Crystal record: LiPt2In3 (R3m)

LiPt2In3 was derived from MgPt2In3 (R3m; itself made from PtIn2 by substitution) by replacing Mg by Li.

Structure relaxed by PBE in the program VASP. Relaxed separately: the machine-learned potential PET-OMat-S.

Computing times, on virtual CPUs of a shared server
Method | k-points | One run
PBE (VASP) | 10×10×10 | 4.4 min on 1 CPU
PET-OMat-S | n/a | under 1 s on 1 CPU
One run is the wall time to compute the 6-atom cell from scratch, at fixed geometry with those k-points, plus any analysis of its bands, orbitals and charges, which differs between methods.

The density of states is a broadened average over interpolated bands, and can be 20% or more from the value at the Fermi level itself.

Trigonal, R3m (No. 160, hexagonal axes), with a = 4.526 Å, c = 22.116 Å
Li 3a (0, 0, 0.8770)
In 3a (0, 0, 0.1316), 3a (0, 0, 0.3734), 3a (0, 0, 0.6191)
Pt 3a (0, 0, 0.0016), 3a (0, 0, 0.4974)

Property | PBE | PET-OMat-S
Formation energy (eV/atom) | −0.478 | −0.498
Volume per atom (Å³) | 21.79 | 21.85
Bulk modulus (GPa) | n/a | 75
Density of states at E_F (states/eV per atom) | 0.43 | n/a

It has no band gap in PBE, and the states at the Fermi level are mainly Pt d, In p and Pt p. Local-orbital PBEsol in the program CP2K has no result, as it failed a test of convergence.

At 0 K, PET-OMat-S finds no imaginary vibration in a supercell of 48 atoms.